Relaxed structures: W2Mo2Ir3Pt

One point defect at a time was put into W2Mo2Ir3Pt: W vacancy; Ir vacancy (site 3 of 3). The perfect cell has 32 atoms. Its lattice was held, and the atoms relaxed.

W2Mo2Ir3Pt (Pmm2), relaxed in r2SCAN+rVV10:
{"group": "Pmm2", "cell": {"a": 4.437, "b": 5.498, "c": 4.842}, "sites": [["Ir", "1a", 0, 0, 0.3213], ["Ir", "1c", 0.5, 0, 0.672], ["Ir", "1d", 0.5, 0.5, 0.6739], ["Mo", "2h", 0.5, 0.2433, 0.1705], ["Pt", "1b", 0, 0.5, 0.3306], ["W", "2g", 0, 0.2474, 0.8306]]}

A neutral W vacancy in W2Mo2Ir3Pt (Pmm2), 32-atom cell, relaxed in r2SCAN:
31
Lattice="-4.4488 5.5134 -4.8543 4.4488 5.5134 -4.8543 4.4488 -5.5134 -4.8543" pbc="T T T"
Ir 2.211 2.773 -11.256
Ir 2.234 5.5 -11.286
Ir 2.205 8.275 -11.285
W 4.449 1.359 -10.541
W 4.449 4.176 -10.513
Mo 2.162 4.174 -8.971
Mo 2.222 1.346 -8.875
Mo 6.675 1.346 -8.875
Mo 2.222 6.853 -8.882
Ir 0 0.002 -8.15
Ir 4.449 0 -8.158
Ir 4.449 5.494 -8.157
Pt 0 2.757 -8.09
Pt 4.449 2.778 -8.112
Ir 0 5.535 -8.104
Pt 0 8.28 -8.096
Ir 2.237 -2.74 -6.402
Ir 2.215 -0.013 -6.432
Ir 2.244 2.762 -6.431
Ir -2.247 5.5 -6.439
Ir 2.247 5.5 -6.439
W 4.449 -4.122 -5.71
W 4.449 1.277 -5.713
W 0 1.368 -5.677
W 0 4.147 -5.686
W 4.449 4.135 -5.644
Mo 2.287 -1.339 -4.117
Mo 2.227 1.34 -4.028
Mo -2.222 4.176 -4.011
Mo 2.222 4.176 -4.011
Pt 0 2.768 -3.24

A neutral W vacancy in W2Mo2Ir3Pt (Pmm2), 32-atom cell, relaxed in PBEsol:
31
Lattice="-4.4302 5.4924 -4.8303 4.4302 5.4924 -4.8303 4.4302 -5.4924 -4.8303" pbc="T T T"
Ir 2.208 2.761 -11.207
Ir 2.225 5.48 -11.233
Ir 2.195 8.244 -11.231
W 4.43 1.356 -10.489
W 4.43 4.15 -10.464
Mo 2.154 4.153 -8.92
Mo 2.212 1.346 -8.83
Mo 6.649 1.346 -8.83
Mo 2.212 6.833 -8.834
Ir 0 0.002 -8.108
Ir 4.43 0 -8.113
Pt 4.43 2.766 -8.073
Ir 0 5.511 -8.063
Ir 4.43 5.475 -8.114
Pt 0 8.247 -8.061
Pt 0 2.747 -8.05
Ir 2.222 -2.732 -6.377
Ir 2.205 -0.013 -6.403
Ir 2.235 2.751 -6.401
Ir -2.237 5.479 -6.408
Ir 2.237 5.479 -6.408
W 4.43 -4.097 -5.676
W 4.43 1.276 -5.68
W 0 1.365 -5.65
W 0 4.128 -5.656
W 4.43 4.121 -5.619
Mo 2.276 -1.339 -4.09
Mo 2.218 1.34 -4.004
Mo -2.211 4.153 -3.991
Mo 2.211 4.153 -3.991
Pt 0 2.757 -3.225

A neutral W vacancy in W2Mo2Ir3Pt (Pmm2), 32-atom cell, relaxed in r2SCAN+rVV10:
31
Lattice="-4.4373 5.4979 -4.842 4.4373 5.4979 -4.842 4.4373 -5.4979 -4.842" pbc="T T T"
Ir 2.226 5.483 -11.258
Ir 2.199 8.252 -11.259
Ir 2.203 2.767 -11.23
W 4.437 1.356 -10.514
W 4.437 4.161 -10.486
Mo 2.218 1.343 -8.852
Mo 6.657 1.343 -8.852
Mo 2.156 4.16 -8.947
Mo 2.217 6.837 -8.858
Ir 0 0.002 -8.126
Ir 4.437 -0.001 -8.134
Pt 0 2.75 -8.07
Pt 4.437 2.77 -8.091
Ir 0 5.518 -8.085
Ir 4.437 5.48 -8.134
Pt 0 8.257 -8.074
Ir 2.234 -2.731 -6.388
Ir 2.212 -0.015 -6.416
Ir 2.238 2.754 -6.417
Ir -2.24 5.485 -6.424
Ir 2.24 5.485 -6.424
W 4.437 -4.106 -5.693
W 4.437 1.272 -5.697
W 0 1.366 -5.663
W 0 4.134 -5.672
W 4.437 4.124 -5.63
Mo 2.281 -1.338 -4.106
Mo 2.22 1.339 -4.016
Mo -2.218 4.161 -4.002
Mo 2.218 4.161 -4.002
Pt 0 2.761 -3.231

A neutral Ir vacancy (site 3 of 3) in W2Mo2Ir3Pt (Pmm2), 32-atom cell, relaxed in r2SCAN:
{"group": "Imm2", "cell": {"a": 8.898, "b": 11.027, "c": 9.709}, "sites": [["Ir", "2a", 0, 0, 0.0862], ["Ir", "2a", 0, 0, 0.5854], ["Ir", "2b", 0, 0.5, 0.5876], ["Ir", "4d", 0, 0.2503, 0.5881], ["Ir", "4d", 0, 0.2509, 0.0868], ["Ir", "8e", 0.2494, 0.2502, 0.9111], ["Mo", "4d", 0, 0.1282, 0.8332], ["Mo", "4d", 0, 0.1285, 0.3364], ["Mo", "4d", 0, 0.3708, 0.3336], ["Mo", "4d", 0, 0.3729, 0.8367], ["Pt", "4c", 0.2481, 0.5, 0.9194], ["Pt", "4c", 0.2491, 0.5, 0.4139], ["W", "8e", 0.2483, 0.3721, 0.1623], ["W", "8e", 0.2495, 0.1253, 0.1659]]}

A neutral Ir vacancy (site 3 of 3) in W2Mo2Ir3Pt (Pmm2), 32-atom cell, relaxed in PBEsol:
{"group": "Imm2", "cell": {"a": 8.86, "b": 10.985, "c": 9.661}, "sites": [["Ir", "2a", 0, 0, 0.0862], ["Ir", "2a", 0, 0, 0.5853], ["Ir", "2b", 0, 0.5, 0.5873], ["Ir", "4d", 0, 0.2503, 0.5878], ["Ir", "4d", 0, 0.2508, 0.0867], ["Ir", "8e", 0.2495, 0.2502, 0.9115], ["Mo", "4d", 0, 0.1278, 0.8334], ["Mo", "4d", 0, 0.1279, 0.3362], ["Mo", "4d", 0, 0.372, 0.3335], ["Mo", "4d", 0, 0.3733, 0.8371], ["Pt", "4c", 0.2486, 0.5, 0.9189], ["Pt", "4c", 0.2494, 0.5, 0.4141], ["W", "8e", 0.2482, 0.3728, 0.1623], ["W", "8e", 0.2496, 0.1254, 0.1659]]}

A neutral Ir vacancy (site 3 of 3) in W2Mo2Ir3Pt (Pmm2), 32-atom cell, relaxed in r2SCAN+rVV10:
{"group": "Imm2", "cell": {"a": 8.875, "b": 10.996, "c": 9.684}, "sites": [["Ir", "2a", 0, 0, 0.086], ["Ir", "2a", 0, 0, 0.5852], ["Ir", "2b", 0, 0.5, 0.5874], ["Ir", "4d", 0, 0.2503, 0.5881], ["Ir", "4d", 0, 0.2511, 0.0867], ["Ir", "8e", 0.2495, 0.2501, 0.9112], ["Mo", "4d", 0, 0.1279, 0.8333], ["Mo", "4d", 0, 0.1282, 0.3365], ["Mo", "4d", 0, 0.3713, 0.3335], ["Mo", "4d", 0, 0.3732, 0.8369], ["Pt", "4c", 0.248, 0.5, 0.9194], ["Pt", "4c", 0.2492, 0.5, 0.4141], ["W", "8e", 0.2481, 0.3723, 0.1623], ["W", "8e", 0.2495, 0.1254, 0.1659]]}
